Relaxed structures: PrVO3

In PrVO3, every Pr atom was replaced by Y, Nd or Gd. Each began in the structure of PrVO3, and the atoms and the lattice relaxed within its symmetry.

YVO3 (Pm-3m), spin-polarized, unstable to distortion according to a learned potential, relaxed in r2SCAN (VASP) (doubtful):
{"group": "Pm-3m", "cell": {"a": 3.827}, "sites": [["O", "3c", 0, 0.5, 0.5], ["V", "1b", 0.5, 0.5, 0.5], ["Y", "1a", 0, 0, 0]]}

NdVO3 (Pm-3m), spin-polarized, unstable to distortion according to a learned potential, relaxed in PBEsol (VASP):
{"group": "Pm-3m", "cell": {"a": 3.804}, "sites": [["Nd", "1a", 0, 0, 0], ["O", "3c", 0, 0.5, 0.5], ["V", "1b", 0.5, 0.5, 0.5]]}

NdVO3 (Pm-3m), spin-polarized, unstable to distortion according to a learned potential, relaxed in r2SCAN (VASP) (doubtful):
{"group": "Pm-3m", "cell": {"a": 3.862}, "sites": [["Nd", "1a", 0, 0, 0], ["O", "3c", 0, 0.5, 0.5], ["V", "1b", 0.5, 0.5, 0.5]]}

GdVO3 (Pm-3m), held on the lattice of PrVO3, spin-polarized, relaxed in PBEsol (VASP):
{"group": "Pm-3m", "cell": {"a": 3.805}, "sites": [["Gd", "1a", 0, 0, 0], ["O", "3c", 0, 0.5, 0.5], ["V", "1b", 0.5, 0.5, 0.5]]}

GdVO3 (Pm-3m), held on the lattice of PrVO3, spin-polarized, relaxed in r2SCAN (VASP) (doubtful):
{"group": "Pm-3m", "cell": {"a": 3.869}, "sites": [["Gd", "1a", 0, 0, 0], ["O", "3c", 0, 0.5, 0.5], ["V", "1b", 0.5, 0.5, 0.5]]}
